Relaxed structures: Al5P3As2

In Al5P3As2, every Al atom was replaced by Ga or In. Each began in the structure of Al5P3As2, and the atoms and the lattice relaxed within its symmetry.

Al5P3As2 (Imm2), relaxed in vdW-DF3-opt2 (Quantum ESPRESSO):
{"group": "Imm2", "cell": {"a": 3.943, "b": 19.701, "c": 5.57}, "sites": [["Al", "2a", 0, 0, 0.0068], ["Al", "4d", 0, 0.2034, 0.007], ["Al", "4d", 0, 0.4001, 0.9897], ["As", "4d", 0, 0.1015, 0.7506], ["P", "2b", 0, 0.5, 0.7488], ["P", "4d", 0, 0.2998, 0.7499]]}

Al5P3As2 (Imm2), relaxed in LDA (GPAW):
{"group": "Imm2", "cell": {"a": 3.902, "b": 19.497, "c": 5.512}, "sites": [["Al", "2a", 0, 0, 0.9935], ["Al", "4d", 0, 0.2032, 0.9934], ["Al", "4d", 0, 0.4001, 0.0097], ["As", "4d", 0, 0.1015, 0.2494], ["P", "2b", 0, 0.5, 0.2511], ["P", "4d", 0, 0.2999, 0.2502]]}

Al5P3As2 (Imm2), relaxed in r2SCAN+D3(BJ) (VASP):
{"group": "Imm2", "cell": {"a": 3.911, "b": 19.545, "c": 5.527}, "sites": [["Al", "2a", 0, 0, 0.0066], ["Al", "4d", 0, 0.2032, 0.0065], ["Al", "4d", 0, 0.4, 0.9902], ["As", "4d", 0, 0.1014, 0.7505], ["P", "2b", 0, 0.5, 0.749], ["P", "4d", 0, 0.2998, 0.7499]]}

Ga5P3As2 (Imm2), relaxed in r2SCAN (VASP) (doubtful: two programs disagree under PBEsol):
{"group": "Imm2", "cell": {"a": 3.915, "b": 19.56, "c": 5.532}, "sites": [["As", "4d", 0, 0.3986, 0.2497], ["Ga", "2b", 0, 0.5, 0.9933], ["Ga", "4d", 0, 0.0999, 0.0101], ["Ga", "4d", 0, 0.2966, 0.9931], ["P", "2a", 0, 0, 0.2511], ["P", "4d", 0, 0.2001, 0.2499]]}

Ga5P3As2 (Imm2), relaxed in PBEsol (VASP) (doubtful: two programs disagree under PBEsol):
{"group": "Imm2", "cell": {"a": 3.909, "b": 19.527, "c": 5.52}, "sites": [["As", "4d", 0, 0.1016, 0.2496], ["Ga", "2a", 0, 0, 0.993], ["Ga", "4d", 0, 0.2037, 0.9927], ["Ga", "4d", 0, 0.4002, 0.0107], ["P", "2b", 0, 0.5, 0.2512], ["P", "4d", 0, 0.2999, 0.25]]}

Ga5P3As2 (Imm2), relaxed in LDA (GPAW):
{"group": "Imm2", "cell": {"a": 3.901, "b": 19.486, "c": 5.508}, "sites": [["As", "4d", 0, 0.3986, 0.2496], ["Ga", "2b", 0, 0.5, 0.9939], ["Ga", "4d", 0, 0.0999, 0.0094], ["Ga", "4d", 0, 0.2968, 0.9935], ["P", "2a", 0, 0, 0.2511], ["P", "4d", 0, 0.2, 0.2501]]}

In5P3As2 (Imm2), relaxed in r2SCAN (VASP):
{"group": "Imm2", "cell": {"a": 4.234, "b": 21.161, "c": 5.983}, "sites": [["As", "4d", 0, 0.1014, 0.7507], ["In", "2a", 0, 0, 0.0056], ["In", "4d", 0, 0.2031, 0.0064], ["In", "4d", 0, 0.4002, 0.9909], ["P", "2b", 0, 0.5, 0.7487], ["P", "4d", 0, 0.2999, 0.7499]]}

In5P3As2 (Imm2), relaxed in PBEsol (VASP):
{"group": "Imm2", "cell": {"a": 4.219, "b": 21.079, "c": 5.958}, "sites": [["As", "4d", 0, 0.3985, 0.2491], ["In", "2b", 0, 0.5, 0.9942], ["In", "4d", 0, 0.0998, 0.0094], ["In", "4d", 0, 0.2966, 0.9933], ["P", "2a", 0, 0, 0.2515], ["P", "4d", 0, 0.2, 0.2503]]}

In5P3As2 (Imm2), relaxed in vdW-DF3-opt2 (Quantum ESPRESSO):
{"group": "Imm2", "cell": {"a": 4.25, "b": 21.243, "c": 6.006}, "sites": [["As", "4d", 0, 0.1016, 0.249], ["In", "2a", 0, 0, 0.9944], ["In", "4d", 0, 0.2035, 0.9932], ["In", "4d", 0, 0.4003, 0.0096], ["P", "2b", 0, 0.5, 0.2516], ["P", "4d", 0, 0.3, 0.2502]]}

In5P3As2 (Imm2), relaxed in LDA (GPAW):
{"group": "Imm2", "cell": {"a": 4.17, "b": 20.836, "c": 5.889}, "sites": [["As", "4d", 0, 0.3985, 0.2492], ["In", "2b", 0, 0.5, 0.9943], ["In", "4d", 0, 0.0998, 0.0091], ["In", "4d", 0, 0.2968, 0.9935], ["P", "2a", 0, 0, 0.2515], ["P", "4d", 0, 0.2, 0.2503]]}

In5P3As2 (Imm2), relaxed in r2SCAN+D3(BJ) (VASP):
{"group": "Imm2", "cell": {"a": 4.214, "b": 21.065, "c": 5.954}, "sites": [["As", "4d", 0, 0.3985, 0.2492], ["In", "2b", 0, 0.5, 0.9945], ["In", "4d", 0, 0.0998, 0.0091], ["In", "4d", 0, 0.2968, 0.9936], ["P", "2a", 0, 0, 0.2514], ["P", "4d", 0, 0.2001, 0.2502]]}

Ga5P3As2 (Imm2), held on the lattice of Al5P3As2, relaxed in r2SCAN (VASP):
{"group": "Imm2", "cell": {"a": 3.928, "b": 19.628, "c": 5.55}, "sites": [["As", "4d", 0, 0.3986, 0.7503], ["Ga", "2b", 0, 0.5, 0.0067], ["Ga", "4d", 0, 0.0999, 0.9899], ["Ga", "4d", 0, 0.2966, 0.0069], ["P", "2a", 0, 0, 0.7489], ["P", "4d", 0, 0.2001, 0.7502]]}

Ga5P3As2 (Imm2), held on the lattice of Al5P3As2, relaxed in PBEsol (VASP):
{"group": "Imm2", "cell": {"a": 3.929, "b": 19.632, "c": 5.55}, "sites": [["As", "4d", 0, 0.3984, 0.2496], ["Ga", "2b", 0, 0.5, 0.9929], ["Ga", "4d", 0, 0.0999, 0.0107], ["Ga", "4d", 0, 0.2964, 0.9928], ["P", "2a", 0, 0, 0.2511], ["P", "4d", 0, 0.2001, 0.2499]]}

Ga5P3As2 (Imm2), held on the lattice of Al5P3As2, relaxed in LDA (GPAW):
{"group": "Imm2", "cell": {"a": 3.902, "b": 19.497, "c": 5.512}, "sites": [["As", "4d", 0, 0.1014, 0.2495], ["Ga", "2a", 0, 0, 0.9939], ["Ga", "4d", 0, 0.2032, 0.9935], ["Ga", "4d", 0, 0.4001, 0.0094], ["P", "2b", 0, 0.5, 0.2511], ["P", "4d", 0, 0.2999, 0.2501]]}
